Relaxed structures: GeSb2Te4

In GeSb2Te4, one Te atom in 16 (next to 3 Sb) was replaced by As, Se or Bi. All runs used one cell of 28 atoms, in which the atoms and the lattice relaxed.

As substituting for Te (next to 3 Sb) in GeSb2Te4 (R3m), 1 in 16, relaxed in rev-vdW-DF2 (VASP):
{"group": "R3m", "cell": {"a": 8.472, "c": 41.215}, "sites": [["As", "3a", 0, 0, 0.8642], ["Ge", "3a", 0, 0, 0.4329], ["Ge", "9b", 0.0029, 0.5014, 0.43], ["Sb", "3a", 0, 0, 0.0059], ["Sb", "3a", 0, 0, 0.5732], ["Sb", "9b", 0.0027, 0.5013, 0.0013], ["Sb", "9b", 0.0168, 0.5084, 0.5682], ["Te", "3a", 0, 0, 0.1314], ["Te", "3a", 0, 0, 0.2891], ["Te", "3a", 0, 0, 0.7125], ["Te", "9b", 0.1681, 0.3362, 0.622], ["Te", "9b", 0.1685, 0.3369, 0.1957], ["Te", "9b", 0.1686, 0.3372, 0.0467], ["Te", "9b", 0.1693, 0.3385, 0.4664]]}

Se substituting for Te (next to 3 Sb) in GeSb2Te4 (R3m), 1 in 16, relaxed in rev-vdW-DF2 (VASP):
{"group": "R3m", "cell": {"a": 8.53, "c": 41.14}, "sites": [["Ge", "3a", 0, 0, 0.5689], ["Ge", "9b", 0.1672, 0.3345, 0.9032], ["Sb", "3a", 0, 0, 0.4291], ["Sb", "3a", 0, 0, 0.9976], ["Sb", "9b", 0.1672, 0.3344, 0.3308], ["Sb", "9b", 0.1699, 0.3398, 0.7618], ["Se", "3a", 0, 0, 0.1314], ["Te", "3a", 0, 0, 0.2883], ["Te", "3a", 0, 0, 0.7134], ["Te", "3a", 0, 0, 0.8689], ["Te", "9b", 0.0004, 0.5002, 0.288], ["Te", "9b", 0.0034, 0.5017, 0.8681], ["Te", "9b", 0.1667, 0.3335, 0.4704], ["Te", "9b", 0.1669, 0.3337, 0.0452]]}

Bi substituting for Te (next to 3 Sb) in GeSb2Te4 (R3m), 1 in 16, relaxed in rev-vdW-DF2 (VASP):
{"group": "R3m", "cell": {"a": 8.527, "c": 41.373}, "sites": [["Bi", "3a", 0, 0, 0.1412], ["Ge", "3a", 0, 0, 0.5689], ["Ge", "9b", 0.1667, 0.3334, 0.9041], ["Sb", "3a", 0, 0, 0.4252], ["Sb", "3a", 0, 0, 0.9937], ["Sb", "9b", 0.167, 0.334, 0.3318], ["Sb", "9b", 0.169, 0.338, 0.7639], ["Te", "3a", 0, 0, 0.2874], ["Te", "3a", 0, 0, 0.7093], ["Te", "3a", 0, 0, 0.8689], ["Te", "9b", 0.0013, 0.5006, 0.8685], ["Te", "9b", 0.0022, 0.5011, 0.1362], ["Te", "9b", 0.0028, 0.5014, 0.7107], ["Te", "9b", 0.0033, 0.5016, 0.2867]]}
